Relaxed structures: ScFeGe

Biaxial strain was applied to ScFeGe in the (10-10) plane. Positive strain is tensile. Indices refer to the conventional cell of the ordered crystal (P-62m). The atoms and the rest of the lattice relaxed, so that the only stress is the imposed one.

ScFeGe (P-62m), -1% biaxial strain in the (10-10) plane, spin-polarized, relaxed in PBE (VASP):
{"group": "Amm2", "cell": {"a": 3.928, "b": 11.363, "c": 6.417}, "sites": [["Fe", "2a", 0, 0, 0.7752], ["Fe", "4d", 0, 0.1168, 0.1089], ["Ge", "2b", 0.5, 0, 0.9994], ["Ge", "4d", 0, 0.1651, 0.5], ["Sc", "2b", 0.5, 0, 0.423], ["Sc", "4e", 0.5, 0.2109, 0.7923]]}

ScFeGe (P-62m), -0.5% biaxial strain in the (10-10) plane, spin-polarized, relaxed in PBE (VASP):
{"group": "Amm2", "cell": {"a": 3.948, "b": 11.298, "c": 6.449}, "sites": [["Fe", "2a", 0, 0, 0.775], ["Fe", "4d", 0, 0.1154, 0.1106], ["Ge", "2b", 0.5, 0, 0.9998], ["Ge", "4d", 0, 0.1657, 0.5001], ["Sc", "2b", 0.5, 0, 0.4227], ["Sc", "4e", 0.5, 0.2111, 0.7907]]}

ScFeGe (P-62m), +0.5% biaxial strain in the (10-10) plane, spin-polarized, relaxed in PBE (VASP):
{"group": "Amm2", "cell": {"a": 3.988, "b": 11.171, "c": 6.514}, "sites": [["Fe", "2a", 0, 0, 0.7732], ["Fe", "4d", 0, 0.112, 0.1149], ["Ge", "2b", 0.5, 0, 0.0006], ["Ge", "4d", 0, 0.1673, 0.4999], ["Sc", "2b", 0.5, 0, 0.4222], ["Sc", "4e", 0.5, 0.2114, 0.7871]]}

ScFeGe (P-62m), +1% biaxial strain in the (10-10) plane, spin-polarized, relaxed in PBE (VASP):
{"group": "Amm2", "cell": {"a": 4.007, "b": 11.124, "c": 6.546}, "sites": [["Fe", "2a", 0, 0, 0.7739], ["Fe", "4d", 0, 0.1113, 0.1158], ["Ge", "2b", 0.5, 0, 0.0016], ["Ge", "4d", 0, 0.1676, 0.4998], ["Sc", "2b", 0.5, 0, 0.4219], ["Sc", "4e", 0.5, 0.2116, 0.7858]]}

ScFeGe (P-62m), +1% biaxial strain in the (10-10) plane, other dimensions held, spin-polarized, relaxed in PBE (VASP):
{"group": "Amm2", "cell": {"a": 4.007, "b": 11.227, "c": 6.546}, "sites": [["Fe", "2a", 0, 0, 0.7739], ["Fe", "4d", 0, 0.1117, 0.1146], ["Ge", "2b", 0.5, 0, 0.0007], ["Ge", "4d", 0, 0.1673, 0.4999], ["Sc", "2b", 0.5, 0, 0.4219], ["Sc", "4e", 0.5, 0.2113, 0.7873]]}
